Monoclinic Au2InSb from first principles

This crystal was built from Ni2InSb (P21; itself made from CoSi by substitution) by replacing Ni by Au.

How was it computed?
PBE: plane-wave DFT, gave the structure
PET-OMat-S: machine-learned potential, relaxed for itself

Computing times, on virtual CPUs of a shared Intel Xeon (Granite Rapids) server
Method | k-points | One run
PBE | 8×8×7 | 92 s on 4 CPUs
r2SCAN | 8×8×7 | 2.7 min on 2 CPUs
PET-OMat-S | n/a | under 1 s on 1 CPU
One run is the wall time to compute the 8-atom cell from scratch, at fixed geometry with those k-points, plus any analysis of its bands, orbitals and charges, which differs between methods.

The density of states is a broadened average over interpolated bands, and can be 20% or more from the value at the Fermi level itself.

Where are the atoms?
data_Au2InSb
_symmetry_space_group_name_H-M 'P21/m'
_symmetry_Int_Tables_number 11
_cell_length_a 5.654
_cell_length_b 5.771
_cell_length_c 5.753
_cell_angle_alpha 90
_cell_angle_beta 99.86
_cell_angle_gamma 90
loop_
_atom_site_label
_atom_site_fract_x
_atom_site_fract_y
_atom_site_fract_z
Au1 0.23 0.75 0.4293
Au2 0.1911 0.25 0.9668
In1 0.7009 0.25 0.0634
Sb1 0.2608 0.25 0.4778

What does the calculation predict?
Property | Method and value
Formation energy (eV/atom) | PBE gives −0.118, PET-OMat-S gives −0.127
Volume per atom (Å³) | PBE gives 23.12, PET-OMat-S gives 23.07
Density of states at E_F (states/eV per atom) | PBE gives 0.43

It has no band gap in PBE.

What is known of its stability?
At 0 K, PET-OMat-S finds almost no stiffness against one strain.